HfSnGe2O8 (C2/m)

The starting structure is that of SnO2 (P4_2/mnm), with 1/2 of the Sn replaced by Ge and 1/4 of the Sn replaced by Hf in one ordered arrangement.

r2SCAN: meta-GGA DFT (our DFT code), gave the structure
HSE06: hybrid DFT (VASP), at the r2SCAN geometry

Computing times, on virtual CPUs of a shared AMD EPYC server
Method | k-points | One run
r2SCAN (our DFT code) | 5×5×6 | 61 s on 1 CPU
LAK (VASP) | 5×5×6 | not given
r2SCAN-L (VASP) | 5×5×6 | not given
HSE06 (VASP) | 3×3×3 | not given
SOGGA11-X (VASP) | 3×3×3 | not given
One run is the wall time to compute the 12-atom cell from scratch, at fixed geometry with those k-points, plus any analysis of its bands, orbitals and charges, which differs between methods.

For the thermal conductivity, force constants were fitted to randomly displaced supercells, with k-meshes of their own, for the phonons' Boltzmann equation with three-phonon, four-phonon and isotope scattering. The crystal is perfect, ordered and at its 0 K volume, and conduction and scattering by electrons are left out. With r2SCAN or PBEsol, half of about 90 measured crystals came within a fifth and nine in ten within a factor of 2, not counting the softest and most anharmonic, for which no value is given. A random alloy can conduct several times less than an ordered one, and tens of times less if its masses differ widely. A learned potential lacks long-range dipole forces, and is typically 10 to 25% from DFT.

The crystal is monoclinic (C2/m). Its primitive cell in POSCAR format:
HfSnGe2O8
1.0
4.6152 -3.0468 0.0391
4.6152 3.0468 0.0391
0.0391 0 4.6155
O Ge Sn Hf
8 2 1 1
Direct
0.3558 0.8551 0.7891
0.6442 0.1449 0.2109
0.1584 0.1584 0.3202
0.3423 0.3423 0.6879
0.8551 0.3558 0.7891
0.1449 0.6442 0.2109
0.6577 0.6577 0.3121
0.8416 0.8416 0.6798
0.5 0 0.5
0 0.5 0.5
0.5 0.5 0
0 0 0

At 0 K, r2SCAN finds no imaginary vibration at the zone centre.

Property | Method and value
Band gap (eV) | r2SCAN gives 2.59, HSE06 gives 3.73
Formation energy (eV/atom) | r2SCAN gives −2.240
Volume per atom (Å³) | r2SCAN gives 10.82
Mean lattice thermal conductivity at 300 K (W/(m K)) | r2SCAN gives 17.8

In r2SCAN the gap is direct; the valence edge is mainly O p; the conduction edge is mainly Ge s and O s. In VASP, PBEsol gives a mean lattice thermal conductivity at 300 K of 17.3 W/(m K) (while in our DFT code it gives 16.0 W/(m K)). SOGGA11-X typically makes a semiconductor's gap 1.6 eV too wide. The hybrid SOGGA11-X in the program VASP disagrees on the band gap, giving 5.91 eV. Local-orbital PBEsol in the program CP2K disagrees on the band gap, giving 1.40 eV.